Computed properties of In5AlP2As4 (Pm)

The starting structure is that of InAs (F-43m), with 1/3 of the As replaced by P and 1/6 of the In replaced by Al in one ordered arrangement.

How was it computed?
Structure relaxed by PBE in the program VASP. Also run on that structure: the hybrid PBE0 (VASP). Relaxed separately: the machine-learned potential PET-MAD-S 1.6.

Computing times, on virtual CPUs of a shared server
Method | k-points | Work | Runs | Total CPU time
PBE (VASP) | 3×6×2 | 5 cells of 12 atoms, relaxed | 28 | 64 min
r2SCAN (VASP) | 3×6×2 | 5 cells of 12 atoms, fixed geometry | 15 | 49 min
PBE0 (VASP) | 2×3×1 | 5 cells of 12 atoms, fixed geometry | 5 | 27 min
PET-MAD-S 1.6 | n/a | 5 cells of 12 atoms, relaxed, some with phonons and elastic constants | 168 | 2.8 min
This crystal was computed as one of a series. A total includes any relaxation, mostly from another method's geometry, and further runs for band edges, spin states, other properties or references, whose cells and meshes can differ.

The formation energy's elemental references include orthorhombic P.

Where are the atoms?
The crystal is monoclinic (Pm). Its primitive cell in fractional coordinates:
a, b, c = 7.396, 4.256, 10.453 Å; α, β, γ = 90°, 90°, 90°
Al 0.8389 0.5 0.9199
P 0.983 0 0.9892
P 0.6701 0 0.3379
As 0.5172 0.5 0.9996
As 0.3336 0 0.6663
As 0.1638 0.5 0.3261
As 0.8346 0.5 0.682
In 0.3269 0 0.9207
In 0.1619 0.5 0.5805
In 0.9896 0 0.2383
In 0.6714 0 0.585
In 0.509 0.5 0.2546

Al has 2 As at 2.49 to 2.52 and 2 P at 2.49 Å.

What does the calculation predict?
Property | PBE | PBE0 | PET-MAD-S 1.6
Band gap (eV) | 0.00 | 1.48 | n/a
Formation energy (eV/atom) | −0.266 | n/a | −0.409
Volume per atom (Å³) | 27.42 | n/a | 26.50
Bulk modulus (GPa) | n/a | n/a | 61

It has no band gap in PBE. The tight-binding model GFN1-xTB has no result, as it failed a test of convergence.

What is known of its stability?
At 0 K, PET-MAD-S 1.6 finds no imaginary vibration in a supercell of 24 atoms.